Tetragonal MnFeNi2 from first principles

The starting structure is that of Fe (Im-3m), with 1/2 of the Fe replaced by Ni and 1/4 of the Fe replaced by Mn in one ordered arrangement.

PBE: plane-wave DFT (VASP), gave the structure
PET-OMat-S: machine-learned potential, relaxed for itself

Computing times, on virtual CPUs of a shared server
Method | k-points | One run
PBE (VASP) | 16×16×6 | 99 s on 4 CPUs
PET-OMat-S | n/a | under 1 s on 1 CPU
One run is the wall time to compute the 4-atom cell from scratch, at fixed geometry with those k-points, plus any analysis of its bands, orbitals and charges, which differs between methods.

The density of states is a broadened average over interpolated bands, and can be 20% or more from the value at the Fermi level itself. The formation energy's elemental references include antiferromagnetic fcc Mn. The Fermi velocity is from interpolated bands, which at times puts it 10 to 20% too low. Bulk MnFeNi2 was computed with parallel spins. At its relaxed geometry under PBE, the lower of two antiparallel starts ends within 15 meV per magnetic atom, so the true order is left open.

The crystal is tetragonal (P4mm). Its primitive cell in POSCAR format:
MnFeNi2
1.0
1.7441 -1.7441 0
1.7441 1.7441 0
0 0 7.2321
Mn Fe Ni
1 1 2
Direct
0.5 0.5 0.7568
0 0 0.4959
0 0 0.9976
0.5 0.5 0.2496

At 0 K, PET-OMat-S finds no imaginary vibration in a supercell of 64 atoms. In PBE it is unstable against its elements.

Formation energy (eV/atom): PBE gives 0.038, PET-OMat-S gives 0.003
Spin moment per atom (μB): PBE gives 1.01
Volume per atom (Å³): PBE gives 11.00, PET-OMat-S gives 11.08
Bulk modulus (GPa): PET-OMat-S gives 132
Density of states at E_F (states/eV per atom): PBE gives 1.38
Mean Fermi velocity (10⁵ m/s): PBE gives 2.1

It has no band gap in PBE, and the states at the Fermi level are mainly Ni d and Mn d. The force field MEAM disagrees on the bulk modulus, giving 166 GPa.